Relaxed structures: In3Al2P4Sb

In In3Al2P4Sb, every P atom was replaced by N or As. Each began in the structure of In3Al2P4Sb, and the atoms and the lattice relaxed within its symmetry.

In3Al2P4Sb (R3m), relaxed in r2SCAN (VASP):
{"group": "R3m", "cell": {"a": 4.151, "c": 50.946}, "sites": [["Al", "3a", 0, 0, 0.2029], ["Al", "3a", 0, 0, 0.7974], ["In", "3a", 0, 0, 0.4005], ["In", "3a", 0, 0, 0.5995], ["In", "3a", 0, 0, 0], ["P", "3a", 0, 0, 0.0501], ["P", "3a", 0, 0, 0.2492], ["P", "3a", 0, 0, 0.451], ["P", "3a", 0, 0, 0.6496], ["Sb", "3a", 0, 0, 0.8497]]}

In3Al2P4Sb (R3m), relaxed in PBEsol (VASP):
{"group": "R3m", "cell": {"a": 4.137, "c": 50.771}, "sites": [["Al", "3a", 0, 0, 0.203], ["Al", "3a", 0, 0, 0.7972], ["In", "3a", 0, 0, 0.4004], ["In", "3a", 0, 0, 0.5997], ["In", "3a", 0, 0, 0], ["P", "3a", 0, 0, 0.0501], ["P", "3a", 0, 0, 0.2494], ["P", "3a", 0, 0, 0.4509], ["P", "3a", 0, 0, 0.6497], ["Sb", "3a", 0, 0, 0.8496]]}

In3Al2N4Sb (R3m), relaxed in r2SCAN (VASP):
{"group": "R3m", "cell": {"a": 3.531, "c": 46.154}, "sites": [["Al", "3a", 0, 0, 0.2146], ["Al", "3a", 0, 0, 0.7875], ["In", "3a", 0, 0, 0.0006], ["In", "3a", 0, 0, 0.3965], ["In", "3a", 0, 0, 0.6047], ["N", "3a", 0, 0, 0.0478], ["N", "3a", 0, 0, 0.2542], ["N", "3a", 0, 0, 0.4457], ["N", "3a", 0, 0, 0.6511], ["Sb", "3a", 0, 0, 0.8472]]}

In3Al2N4Sb (R3m), relaxed in PBEsol (VASP):
{"group": "R3m", "cell": {"a": 3.502, "c": 46.418}, "sites": [["Al", "3a", 0, 0, 0.2154], ["Al", "3a", 0, 0, 0.7866], ["In", "3a", 0, 0, 0.0008], ["In", "3a", 0, 0, 0.3964], ["In", "3a", 0, 0, 0.6053], ["N", "3a", 0, 0, 0.0475], ["N", "3a", 0, 0, 0.2549], ["N", "3a", 0, 0, 0.4453], ["N", "3a", 0, 0, 0.6513], ["Sb", "3a", 0, 0, 0.8465]]}

In3Al2As4Sb (R3m), relaxed in r2SCAN (VASP):
{"group": "R3m", "cell": {"a": 4.269, "c": 52.334}, "sites": [["Al", "3a", 0, 0, 0.2013], ["Al", "3a", 0, 0, 0.7989], ["As", "3a", 0, 0, 0.0504], ["As", "3a", 0, 0, 0.2481], ["As", "3a", 0, 0, 0.452], ["As", "3a", 0, 0, 0.6493], ["In", "3a", 0, 0, 0.4012], ["In", "3a", 0, 0, 0.5989], ["In", "3a", 0, 0, 0], ["Sb", "3a", 0, 0, 0.8499]]}

In3Al2As4Sb (R3m), relaxed in PBEsol (VASP):
{"group": "R3m", "cell": {"a": 4.26, "c": 52.195}, "sites": [["Al", "3a", 0, 0, 0.2013], ["Al", "3a", 0, 0, 0.7987], ["As", "3a", 0, 0, 0.0504], ["As", "3a", 0, 0, 0.2483], ["As", "3a", 0, 0, 0.4519], ["As", "3a", 0, 0, 0.6493], ["In", "3a", 0, 0, 0], ["In", "3a", 0, 0, 0.4012], ["In", "3a", 0, 0, 0.599], ["Sb", "3a", 0, 0, 0.8499]]}

In3Al2As4Sb (R3m), held on the lattice of In3Al2P4Sb, relaxed in r2SCAN (VASP):
{"group": "R3m", "cell": {"a": 4.151, "c": 50.95}, "sites": [["Al", "3a", 0, 0, 0.2012], ["Al", "3a", 0, 0, 0.7985], ["As", "3a", 0, 0, 0.0505], ["As", "3a", 0, 0, 0.248], ["As", "3a", 0, 0, 0.4523], ["As", "3a", 0, 0, 0.6493], ["In", "3a", 0, 0, 0.0002], ["In", "3a", 0, 0, 0.4015], ["In", "3a", 0, 0, 0.5989], ["Sb", "3a", 0, 0, 0.8496]]}

In3Al2As4Sb (R3m), held on the lattice of In3Al2P4Sb, relaxed in PBEsol (VASP):
{"group": "R3m", "cell": {"a": 4.137, "c": 50.771}, "sites": [["Al", "3a", 0, 0, 0.2016], ["Al", "3a", 0, 0, 0.7988], ["As", "3a", 0, 0, 0.3507], ["As", "3a", 0, 0, 0.5477], ["As", "3a", 0, 0, 0.7518], ["As", "3a", 0, 0, 0.9495], ["In", "3a", 0, 0, 0.401], ["In", "3a", 0, 0, 0.5985], ["In", "3a", 0, 0, 0.9998], ["Sb", "3a", 0, 0, 0.1506]]}
